W2Sn2Te3S5 (P1)

This crystal was built from WSnSe4 (Cm; itself made from WS2 by substitution) by replacing Se by Te, then replacing 62.5% of the Te by S in an ordered pattern.

rVV10: plane-wave DFT, gave the structure
HSE06: hybrid DFT, at the rVV10 geometry
r2SCAN+rVV10: meta-GGA DFT, relaxed for itself

Computing times, on virtual CPUs of a shared AMD EPYC server
Method | k-points | One run
rVV10 | 5×5×4 | 2.5 min on 1 CPU
r2SCAN+rVV10 | 5×5×4 | 78 s on 2 CPUs
HSEsol | 5×5×4 | 2.9 min on 6 CPUs
HSE06 | 5×5×4 | 2.9 min on 6 CPUs
One run is the wall time to compute the 12-atom cell from scratch, at fixed geometry with those k-points, plus any analysis of its bands, orbitals and charges, which differs between methods.

The cell's proportions changed by 36% as it relaxed. The formation energy's elemental references include the S8 molecule. HSE06 tends to make a metal's bands too wide and its moments too large, so a GGA is often nearer to measurement. The density of states is a broadened average over interpolated bands, and can be 20% or more from the value at the Fermi level itself. The geometry comes from the rVV10 functional, which tends to make lattice constants too large, by up to about 3%.

Method | Formation energy (eV/atom) | Volume per atom (Å³) | Bulk modulus (GPa) | Density of states within 0.4 eV of E_F (states/eV per atom)
rVV10 | −0.227 | 25.87 | 27 | 0.47
HSE06 | n/a | n/a | n/a | 0.32
r2SCAN+rVV10 | −0.241 | 24.57 | 30 | 0.40

It has no band gap in rVV10, and the states at the Fermi level are mainly W d, S p and Te p. It has none in HSEsol or HSE06 either.

At 0 K, rVV10 finds no imaginary vibration at the zone centre.

The crystal is triclinic, P1 (No. 1), with a = 6.576 Å, b = 7.028 Å, c = 7.798 Å, α = 114.9°, β = 106.3°, γ = 90.6°. Its sites are S (0.243, 0.897, 0.790), (0.726, 0.821, 0.650), (0.764, 0.314, 0.653), (0.205, 0.325, 0.165), (0.789, 0.772, 0.065); Te (0.314, 0.420, 0.781), (0.319, 0.861, 0.228), (0.693, 0.274, 0.052); Sn (0.941, 0.517, 0.500), (0.032, 0.000, 0.502); W (0.005, 0.498, 0.982), (0.994, 0.975, 0.969).